Computed properties of Cu2ZnHfSe3Te (Cm)

This crystal was modelled from Cu2ZnSnSe3Te (Cm) by replacing Sn by Hf.

We optimised the atoms and lattice with plane-wave PBEsol in VASP, keeping the symmetry. We then ran the hybrid HSE06 (VASP) and r2SCAN (VASP) on the result.

Computing times, on virtual CPUs of a shared Intel Xeon server
Method | k-points | One run
PBEsol (VASP) | 8×8×7 | 3.3 min on 4 CPUs
r2SCAN (VASP) | 8×8×7 | 5.2 min on 8 CPUs
HSE06 (VASP) | 4×4×4 | 13 min on 16 CPUs
One run is the wall time to compute the 8-atom cell from scratch, at fixed geometry with those k-points, plus any analysis of its bands, orbitals and charges, which differs between methods.

Spin-orbit coupling is left out of the properties listed below, though the crystal holds Te.

The crystal is monoclinic (Cm). Its primitive cell in POSCAR format:
Cu2ZnHfSe3Te
1.0
3.9057 -4.1003 -0.2201
3.9057 4.1003 -0.2201
-4.2054 0 5.7471
Cu Zn Se Hf Te
2 1 3 1 1
Direct
0.7691 0.2815 0.0023
0.2815 0.7691 0.0023
0.4991 0.4991 0.514
0.9017 0.9017 0.7834
0.6498 0.1756 0.2502
0.1756 0.6498 0.2502
0.8531 0.8531 0.3909
0.3343 0.3343 0.729

Zn has 3 Se at 2.43 to 2.48 and 1 Te at 2.55 Å.

Property | Method and value
Band gap (eV) | PBEsol gives 0.75, HSE06 gives 1.40, r2SCAN gives 0.97
Formation energy (eV/atom) | PBEsol gives −0.503
Volume per atom (Å³) | PBEsol gives 22.06
Harmonic-mean hole mass (m_e) | PBEsol gives 0.20

In PBEsol the gap is direct. The machine-learned potential SevenNet-l3i5 has no result, as it relaxes the crystal to another structure.